Crystal record: HfTiVN3 (C2/c)

HfTiVN3 was derived from HfTiVN3 (Imm2; itself made from TiN by substitution) by rearranging the Ti and V atoms into a pattern of space group C2/c.

We optimised the atoms and lattice with plane-wave PBE in VASP, keeping the symmetry. We then ran LAK (VASP) on the result. For comparison we relaxed it with the machine-learned potential PET-OMat-S.

Computing times, on virtual CPUs of a shared server
Method | k-points | One run
PBE (VASP) | 7×7×6 | 3.5 min on 8 CPUs
LAK (VASP) | 7×7×6 | 5.6 min on 12 CPUs
PET-OMat-S | n/a | under 1 s on 1 CPU
One run is the wall time to compute the 12-atom cell from scratch, at fixed geometry with those k-points, plus any analysis of its bands, orbitals and charges, which differs between methods.

The density of states is a broadened average over interpolated bands, and can be 20% or more from the value at the Fermi level itself. Bulk HfTiVN3 (C2/c order) was computed with parallel spins. At its relaxed geometry under PBE, one antiparallel start ends within 15 meV per magnetic atom, so the true order is left open. The k-mesh alone can make changes of about 3% in the density of states, so its trend here is hardly resolved.

Formation energy (eV/atom): PBE gives −1.474, PET-OMat-S gives −1.524
Spin moment per atom (μB): PBE gives 0.10, LAK gives 0.29
Volume per atom (Å³): PBE gives 10.17, PET-OMat-S gives 10.20
Density of states within 0.4 eV of E_F (states/eV per atom): PBE gives 0.49, LAK gives 0.33

It has no band gap in PBE, and the states at the Fermi level are mainly V d and Ti d. In Quantum ESPRESSO, PBE converged to another spin state.

At 0 K, PET-OMat-S finds it unstable, with imaginary vibration at the zone centre (down to 90i cm⁻¹).

The crystal is monoclinic (C2/c). Its primitive cell in fractional coordinates:
a, b, c = 5.312, 5.312, 5.295 Å; α, β, γ = 99.34°, 80.66°, 59.74°
N 0.7489 0.2489 0.75
N 0.2489 0.7489 0.25
N 0.4174 0.9201 0.753
N 0.9201 0.4174 0.247
N 0.0805 0.5777 0.747
N 0.5777 0.0805 0.253
Ti 0.3269 0.3269 0
Ti 0.1709 0.1709 0.5
V 0.8205 0.8205 0.5
V 0.6774 0.6774 0
Hf 0.9962 0.9962 0
Hf 0.5016 0.5016 0.5